Computed properties of YInAlN3 (P21)

The starting structure is that of YAl2N3 (Cmc2_1), with 1/2 of the Al replaced by In in one ordered arrangement.

Quantum ESPRESSO relaxed the cell in PBEsol, with PseudoDojo 0.4.1 norm-conserving PBEsol pseudopotentials, cutoffs of 80 Ry for the orbitals and 320 Ry for the density, and Gaussian smearing of 0.02 eV. That geometry also served for the hybrid PBE0 (VASP). A copy was also relaxed with the machine-learned potential MACE-MPA-0.

Computing times, on virtual CPUs of a shared server
Method | k-points | One run
PBEsol (Quantum ESPRESSO) | 5×5×5 | 4 min on 8 CPUs
mBJ (VASP) | 5×5×5 | not given
PBE0 (VASP) | 3×3×3 | not given
MACE-MPA-0 | n/a | under 1 s on 1 CPU
One run is the wall time to compute the 12-atom cell from scratch, at fixed geometry with those k-points, plus any analysis of its bands, orbitals and charges, which differs between methods.

Method | Band gap (eV) | Formation energy (eV/atom) | Volume per atom (Å³) | Bulk modulus (GPa)
PBEsol | 2.02 | −1.037 | 14.13 | n/a
PBE0 | 3.91 | n/a | n/a | n/a
MACE-MPA-0 | n/a | −0.979 | 14.56 | 126

In PBEsol the gap is indirect; the valence edge is mainly N p.

At 0 K, MACE-MPA-0 finds no imaginary vibration in a supercell of 24 atoms.

The crystal is monoclinic (P21). Its primitive cell in POSCAR format:
YInAlN3
1.0
-2.9998 0 5.262
0 -5.3296 0
6.0478 0 0
N Al Y In
6 2 2 2
Direct
0.6988 0.8896 0.6555
0.0198 0.8427 0.3816
0.3012 0.3896 0.3445
0.9802 0.3427 0.6184
0.299 0.9095 0.9695
0.701 0.4095 0.0305
0.0015 0.4895 0.3459
0.9985 0.9895 0.6541
0.3119 0.4743 0.9863
0.6881 0.9743 0.0137
0.6698 0.4825 0.6594
0.3302 0.9825 0.3406